Relaxed structures: Pd2SiGe

Films of Pd2SiGe with (010) faces were cut to different thicknesses. Each has the bulk's composition, and bare surfaces. Indices refer to the conventional cell of the ordered crystal (Pmc21). The in-plane lattice was held at the bulk's, and all atoms relaxed.

The (010) surface of Pd2SiGe (Pmc21), 6.2 Å film, relaxed in PBEsol:
8
Lattice="5.6196 0 0 0 3.5164 0 0 0 18.4681" pbc="T T F"
Pd 5.305 2.637 6.751
Si 3.869 0.879 7.326
Ge 1.928 2.637 7.909
Pd 0.138 0.879 8.871
Pd 2.948 0.879 9.597
Ge 4.737 2.637 10.559
Si 1.059 0.879 11.142
Pd 2.495 2.637 11.717

The (010) surface of Pd2SiGe (Pmc21), 12.3 Å film, relaxed in PBEsol:
16
Lattice="5.6196 0 0 0 3.5164 0 0 0 24.6423" pbc="T T F"
Pd 5.292 2.637 6.768
Si 3.84 0.879 7.331
Ge 1.898 2.637 7.921
Pd 0.098 0.879 8.904
Pd 2.858 0.879 9.637
Ge 4.632 2.637 10.302
Si 1.066 0.879 11.253
Pd 2.794 2.637 11.972
Pd 5.604 2.637 12.671
Si 3.875 0.879 13.389
Ge 1.823 2.637 14.34
Pd 0.049 0.879 15.005
Pd 2.908 0.879 15.738
Ge 4.708 2.637 16.721
Si 1.03 0.879 17.311
Pd 2.482 2.637 17.875

The (010) surface of Pd2SiGe (Pmc21), 18.5 Å film, relaxed in PBEsol:
24
Lattice="5.6196 0 0 0 3.5164 0 0 0 30.8164" pbc="T T F"
Pd 5.287 2.637 6.783
Si 3.837 0.879 7.349
Ge 1.891 2.637 7.939
Pd 0.091 0.879 8.921
Pd 2.847 0.879 9.655
Ge 4.626 2.637 10.313
Si 1.05 0.879 11.271
Pd 2.788 2.637 11.983
Pd 5.595 2.637 12.688
Si 3.858 0.879 13.39
Ge 1.821 2.637 14.349
Pd 0.027 0.879 15.01
Pd 2.837 0.879 15.806
Ge 4.631 2.637 16.467
Si 1.048 0.879 17.426
Pd 2.785 2.637 18.128
Pd 5.598 2.637 18.834
Si 3.86 0.879 19.546
Ge 1.816 2.637 20.503
Pd 0.037 0.879 21.162
Pd 2.9 0.879 21.896
Ge 4.701 2.637 22.878
Si 1.027 0.879 23.468
Pd 2.477 2.637 24.034
